Relaxed structures: TiIrAu

Films of TiIrAu with (100) faces were cut to different thicknesses. Each has the bulk's composition, and bare surfaces. Indices refer to the conventional cell of the ordered crystal (C2/m). The in-plane lattice was held at the bulk's, and all atoms relaxed.

The (100) surface of TiIrAu (C2/m), 4.4 Å film, relaxed in r2SCAN:
6
Lattice="2.9538 0 0 0 7.2267 0 0 0 15.8453" pbc="T T F"
Au 0 2.102 6.386
Ir 0 6.546 6.874
Ti 1.477 4.302 7.04
Ti 1.477 6.541 8.805
Ir 0 4.296 8.971
Au 0 1.514 9.46

The (100) surface of TiIrAu (C2/m), 4.4 Å film, relaxed in PBEsol:
6
Lattice="2.9012 0 0 0 7.355 0 0 0 15.8453" pbc="T T F"
Au 0 2.209 6.496
Ti 1.451 4.505 6.939
Ir 0 6.766 6.989
Ir 0 4.27 8.856
Ti 1.451 6.53 8.906
Au 0 1.472 9.349

The (100) surface of TiIrAu (C2/m), 8.7 Å film, relaxed in r2SCAN:
12
Lattice="2.9538 0 0 0 7.2267 0 0 0 20.2003" pbc="T T F"
Au 0 1.446 6.413
Ir 0 5.659 6.526
Ti 1.477 3.744 7.42
Ti 1.477 7.013 8.127
Ir 0 5.025 9.115
Au 0 1.964 9.285
Au 1.477 7.073 10.915
Ir 1.477 4.013 11.086
Ti 0 2.025 12.074
Ti 0 5.294 12.78
Ir 1.477 3.379 13.674
Au 1.477 0.364 13.787

The (100) surface of TiIrAu (C2/m), 8.7 Å film, relaxed in PBEsol:
12
Lattice="2.9012 0 0 0 7.355 0 0 0 20.2003" pbc="T T F"
Au 0 1.435 6.467
Ir 0 5.736 6.633
Ti 1.451 3.758 7.432
Ti 1.451 7.179 8.176
Ir 0 5.087 9.149
Au 0 2.016 9.3
Au 1.451 7.182 10.9
Ir 1.451 4.111 11.052
Ti 0 2.019 12.024
Ti 0 5.44 12.768
Ir 1.451 3.462 13.567
Au 1.451 0.408 13.733

The (100) surface of TiIrAu (C2/m), 13.1 Å film, relaxed in r2SCAN:
18
Lattice="2.9538 0 0 0 7.2267 0 0 0 24.5554" pbc="T T F"
Au 0 1.474 6.349
Ir 0 5.629 6.463
Ti 1.477 3.737 7.427
Ti 1.477 7.009 8.025
Ir 0 5.055 9.076
Au 0 1.918 9.224
Au 1.477 7.091 10.821
Ir 1.477 3.849 10.964
Ti 0 1.932 12.099
Ti 0 5.3 12.456
Ir 1.477 3.383 13.592
Au 1.477 0.141 13.734
Au 0 5.314 15.331
Ir 0 2.177 15.479
Ti 1.477 0.223 16.53
Ti 1.477 3.495 17.128
Ir 0 1.604 18.092
Au 0 5.758 18.206

The (100) surface of TiIrAu (C2/m), 13.1 Å film, relaxed in PBEsol:
18
Lattice="2.9012 0 0 0 7.355 0 0 0 24.5554" pbc="T T F"
Au 0 1.584 6.473
Ir 0 5.702 6.62
Ti 1.451 3.806 7.616
Ti 1.451 7.204 8.075
Ir 0 5.206 9.216
Au 0 1.954 9.319
Au 1.451 7.262 10.836
Ir 1.451 3.894 10.98
Ti 0 1.928 12.16
Ti 0 5.433 12.395
Ir 1.451 3.466 13.576
Au 1.451 0.098 13.72
Au 0 5.407 15.236
Ir 0 2.155 15.339
Ti 1.451 0.156 16.48
Ti 1.451 3.554 16.94
Ir 0 1.658 17.935
Au 0 5.776 18.082

The (100) surface of TiIrAu (C2/m), 17.4 Å film, relaxed in r2SCAN:
24
Lattice="2.9538 0 0 0 7.2267 0 0 0 28.9105" pbc="T T F"
Au 0 1.469 6.299
Ir 0 5.602 6.424
Ti 1.477 3.717 7.405
Ti 1.477 7.002 7.97
Ir 0 5.045 9.042
Au 0 1.899 9.178
Au 1.477 7.085 10.762
Ir 1.477 3.819 10.912
Ti 0 1.904 12.08
Ti 0 5.29 12.376
Ir 1.477 3.372 13.547
Au 1.477 0.091 13.665
Au 0 5.336 15.245
Ir 0 2.054 15.364
Ti 1.477 0.137 16.534
Ti 1.477 3.523 16.831
Ir 0 1.608 17.998
Au 0 5.568 18.149
Au 1.477 3.527 19.732
Ir 1.477 0.382 19.869
Ti 0 5.652 20.941
Ti 0 1.71 21.505
Ir 1.477 7.052 22.486
Au 1.477 3.958 22.612

The (100) surface of TiIrAu (C2/m), 17.4 Å film, relaxed in PBEsol:
24
Lattice="2.9012 0 0 0 7.355 0 0 0 28.9105" pbc="T T F"
Au 0 1.61 6.483
Ir 0 5.695 6.625
Ti 1.451 3.812 7.655
Ti 1.451 7.207 8.069
Ir 0 5.235 9.229
Au 0 1.945 9.33
Au 1.451 7.272 10.839
Ir 1.451 3.882 10.972
Ti 0 1.937 12.189
Ti 0 5.42 12.375
Ir 1.451 3.473 13.6
Au 1.451 0.072 13.699
Au 0 5.451 15.212
Ir 0 2.05 15.311
Ti 1.451 0.104 16.535
Ti 1.451 3.586 16.722
Ir 0 1.642 17.938
Au 0 5.606 18.072
Au 1.451 3.578 19.581
Ir 1.451 0.289 19.681
Ti 0 5.671 20.841
Ti 0 1.711 21.256
Ir 1.451 7.183 22.285
Au 1.451 3.913 22.427
